Relaxed structures: Cu2CdSnTe4

In Cu2CdSnTe4, one Cd atom in 4 was replaced by Mn, Mo or W. All runs used one cell of 32 atoms, in which the atoms and the lattice relaxed.

Cu2CdSnTe4 (I-42m), relaxed in HSEsol:
{"group": "I-42m", "cell": {"a": 6.198, "c": 12.219}, "sites": [["Cd", "2a", 0, 0, 0], ["Cu", "4d", 0, 0.5, 0.25], ["Sn", "2b", 0, 0, 0.5], ["Te", "8i", 0.2468, 0.2468, 0.3597]]}

Mn substituting for Cd in Cu2CdSnTe4 (I-42m), 1 in 4, spin-polarized, relaxed in r2SCAN:
{"group": "I-4m2", "cell": {"a": 8.824, "c": 24.687}, "sites": [["Cd", "2b", 0, 0, 0.5], ["Cd", "2c", 0, 0.5, 0.25], ["Cd", "2d", 0, 0.5, 0.75], ["Cu", "16j", 0.248, 0.249, 0.8756], ["Mn", "2a", 0, 0, 0], ["Sn", "4e", 0, 0, 0.2511], ["Sn", "4f", 0, 0.5, 0.0002], ["Te", "8i", 0, 0.246, 0.9316], ["Te", "8i", 0, 0.2465, 0.1796], ["Te", "8i", 0, 0.2493, 0.6782], ["Te", "8i", 0, 0.2526, 0.4289]]}

Mn substituting for Cd in Cu2CdSnTe4 (I-42m), 1 in 4, spin-polarized, relaxed in PBEsol:
{"group": "I-4m2", "cell": {"a": 8.733, "c": 24.457}, "sites": [["Cd", "2b", 0, 0, 0.5], ["Cd", "2c", 0, 0.5, 0.25], ["Cd", "2d", 0, 0.5, 0.75], ["Cu", "16j", 0.2472, 0.2484, 0.8759], ["Mn", "2a", 0, 0, 0], ["Sn", "4e", 0, 0, 0.2517], ["Sn", "4f", 0, 0.5, 0.5002], ["Te", "8i", 0, 0.2398, 0.9317], ["Te", "8i", 0, 0.2481, 0.179], ["Te", "8i", 0, 0.251, 0.4282], ["Te", "8i", 0, 0.2521, 0.677]]}

Mn substituting for Cd in Cu2CdSnTe4 (I-42m), 1 in 4, spin-polarized, relaxed in r2SCAN+rVV10:
{"group": "I-4m2", "cell": {"a": 8.773, "c": 24.551}, "sites": [["Cd", "2b", 0, 0, 0.5], ["Cd", "2c", 0, 0.5, 0.25], ["Cd", "2d", 0, 0.5, 0.75], ["Cu", "16j", 0.248, 0.2489, 0.8756], ["Mn", "2a", 0, 0, 0], ["Sn", "4e", 0, 0, 0.2512], ["Sn", "4f", 0, 0.5, 0.0002], ["Te", "8i", 0, 0.2454, 0.9315], ["Te", "8i", 0, 0.2468, 0.1795], ["Te", "8i", 0, 0.2497, 0.6781], ["Te", "8i", 0, 0.2523, 0.4288]]}

Mn substituting for Cd in Cu2CdSnTe4 (I-42m), 1 in 4, spin-polarized, relaxed in HSEsol:
{"group": "I-4m2", "cell": {"a": 8.749, "c": 24.413}, "sites": [["Cd", "2b", 0, 0, 0.5], ["Cd", "2c", 0, 0.5, 0.25], ["Cd", "2d", 0, 0.5, 0.75], ["Cu", "16j", 0.2486, 0.2493, 0.8754], ["Mn", "2a", 0, 0, 0], ["Sn", "4e", 0, 0, 0.2508], ["Sn", "4f", 0, 0.5, 0.0002], ["Te", "8i", 0, 0.2461, 0.1801], ["Te", "8i", 0, 0.2479, 0.6792], ["Te", "8i", 0, 0.2489, 0.9316], ["Te", "8i", 0, 0.2532, 0.4296]]}

Mo substituting for Cd in Cu2CdSnTe4 (I-42m), 1 in 4, spin-polarized, relaxed in r2SCAN:
{"group": "I-4m2", "cell": {"a": 8.846, "c": 24.618}, "sites": [["Cd", "2b", 0, 0, 0.5], ["Cd", "2c", 0, 0.5, 0.25], ["Cd", "2d", 0, 0.5, 0.75], ["Cu", "16j", 0.2452, 0.2489, 0.1246], ["Mo", "2a", 0, 0, 0], ["Sn", "4e", 0, 0, 0.2543], ["Sn", "4f", 0, 0.5, 0.502], ["Te", "8i", 0, 0.2273, 0.9318], ["Te", "8i", 0, 0.2459, 0.1812], ["Te", "8i", 0, 0.2539, 0.429], ["Te", "8i", 0, 0.2553, 0.6758]]}

Mo substituting for Cd in Cu2CdSnTe4 (I-42m), 1 in 4, spin-polarized, relaxed in PBEsol:
{"group": "I-4m2", "cell": {"a": 8.77, "c": 24.359}, "sites": [["Cd", "2b", 0, 0, 0.5], ["Cd", "2c", 0, 0.5, 0.25], ["Cd", "2d", 0, 0.5, 0.75], ["Cu", "16j", 0.2452, 0.2489, 0.1245], ["Mo", "2a", 0, 0, 0], ["Sn", "4e", 0, 0, 0.2545], ["Sn", "4f", 0, 0.5, 0.5024], ["Te", "8i", 0, 0.2253, 0.9313], ["Te", "8i", 0, 0.2475, 0.1805], ["Te", "8i", 0, 0.2525, 0.4285], ["Te", "8i", 0, 0.2576, 0.6748]]}

Mo substituting for Cd in Cu2CdSnTe4 (I-42m), 1 in 4, spin-polarized, relaxed in r2SCAN+rVV10:
{"group": "I-4m2", "cell": {"a": 8.796, "c": 24.469}, "sites": [["Cd", "2b", 0, 0, 0.5], ["Cd", "2c", 0, 0.5, 0.25], ["Cd", "2d", 0, 0.5, 0.75], ["Cu", "16j", 0.2451, 0.2489, 0.1246], ["Mo", "2a", 0, 0, 0], ["Sn", "4e", 0, 0, 0.2544], ["Sn", "4f", 0, 0.5, 0.5024], ["Te", "8i", 0, 0.2275, 0.9315], ["Te", "8i", 0, 0.246, 0.1812], ["Te", "8i", 0, 0.254, 0.429], ["Te", "8i", 0, 0.2557, 0.6756]]}

W substituting for Cd in Cu2CdSnTe4 (I-42m), 1 in 4, spin-polarized, relaxed in r2SCAN:
{"group": "I-4m2", "cell": {"a": 8.855, "c": 24.614}, "sites": [["Cd", "2b", 0, 0, 0.5], ["Cd", "2c", 0, 0.5, 0.25], ["Cd", "2d", 0, 0.5, 0.75], ["Cu", "16j", 0.2444, 0.2496, 0.1249], ["Sn", "4e", 0, 0, 0.2547], ["Sn", "4f", 0, 0.5, 0.5018], ["Te", "8i", 0, 0.2247, 0.9317], ["Te", "8i", 0, 0.2456, 0.1816], ["Te", "8i", 0, 0.2534, 0.4287], ["Te", "8i", 0, 0.2559, 0.6756], ["W", "2a", 0, 0, 0]]}

W substituting for Cd in Cu2CdSnTe4 (I-42m), 1 in 4, spin-polarized, relaxed in PBEsol:
{"group": "I-4m2", "cell": {"a": 8.78, "c": 24.377}, "sites": [["Cd", "2b", 0, 0, 0.5], ["Cd", "2c", 0, 0.5, 0.25], ["Cd", "2d", 0, 0.5, 0.75], ["Cu", "16j", 0.2446, 0.2501, 0.1249], ["Sn", "4e", 0, 0, 0.2549], ["Sn", "4f", 0, 0.5, 0.5028], ["Te", "8i", 0, 0.2224, 0.9311], ["Te", "8i", 0, 0.2474, 0.1808], ["Te", "8i", 0, 0.2527, 0.4286], ["Te", "8i", 0, 0.2582, 0.6747], ["W", "2a", 0, 0, 0]]}

W substituting for Cd in Cu2CdSnTe4 (I-42m), 1 in 4, spin-polarized, relaxed in r2SCAN+rVV10:
{"group": "I-4m2", "cell": {"a": 8.804, "c": 24.464}, "sites": [["Cd", "2b", 0, 0, 0.5], ["Cd", "2c", 0, 0.5, 0.25], ["Cd", "2d", 0, 0.5, 0.75], ["Cu", "16j", 0.2445, 0.2495, 0.1248], ["Sn", "4e", 0, 0, 0.2549], ["Sn", "4f", 0, 0.5, 0.5023], ["Te", "8i", 0, 0.2251, 0.9314], ["Te", "8i", 0, 0.2457, 0.1815], ["Te", "8i", 0, 0.2537, 0.4288], ["Te", "8i", 0, 0.2564, 0.6754], ["W", "2a", 0, 0, 0]]}
